Li3AlGa2S3Se3 (Cm)

Li3AlGa2S3Se3 was modelled from InGaSSe (R3m; itself made from InSe by substitution) by replacing 33.3% of the Ga by Al in an ordered pattern, then replacing In by Li.

How was it computed?
r2SCAN+D3(BJ): meta-GGA DFT, gave the structure
HSE06: hybrid DFT, at the r2SCAN+D3(BJ) geometry
rVV10: plane-wave DFT, relaxed for itself

Computing times, on virtual CPUs of a shared Intel Xeon (Granite Rapids) server
Method | k-points | One run
r2SCAN+D3(BJ) | 6×6×4 | 2.6 min on 2 CPUs
rVV10 | 6×6×4 | 3.5 min on 1 CPU
r2SCAN | 6×6×4 | 86 s on 1 CPU
HSE06 | 3×3×2 | 3.6 min on 1 CPU
One run is the wall time to compute the 12-atom cell from scratch, at fixed geometry with those k-points, plus any analysis of its bands, orbitals and charges, which differs between methods.

An atom moved by 1.8 Å as the cell relaxed, so its bonds may not be those that it was built with. The cell's proportions changed by 45% as it relaxed. The formation energy's elemental references include the S8 molecule.

Where are the atoms?
data_Li3AlGa2S3Se3
_symmetry_space_group_name_H-M 'Cm'
_symmetry_Int_Tables_number 8
_cell_length_a 6.237
_cell_length_b 10.799
_cell_length_c 6.495
_cell_angle_alpha 90
_cell_angle_beta 108.68
_cell_angle_gamma 90
loop_
_atom_site_label
_atom_site_fract_x
_atom_site_fract_y
_atom_site_fract_z
S1 0.1711 0.3354 0.1886
S2 0.1776 0 0.1885
Al1 0.4353 0 0.9742
Ga1 0.4318 0.3337 0.9634
Se1 0.683 0 0.7307
Se2 0.1898 0.1645 0.7305
Li1 0.924 0 0.4408
Li2 0.4242 0.1694 0.4407

Li has 3 S at 2.58 to 2.62 and 3 Se at 2.73 to 2.76 Å; Al has 3 S at 2.44 and 3 Se at 2.54 Å; Ga has 3 S at 2.51 and 3 Se at 2.53 to 2.54 Å.

What does the calculation predict?
Method | Band gap (eV) | Formation energy (eV/atom) | Volume per atom (Å³)
r2SCAN+D3(BJ) | 1.20 | −1.108 | 17.27
HSE06 | 1.61 | n/a | n/a
rVV10 | 0.60 | −0.948 | 18.32

In r2SCAN+D3(BJ) the gap is indirect; the valence edge is mainly Se p.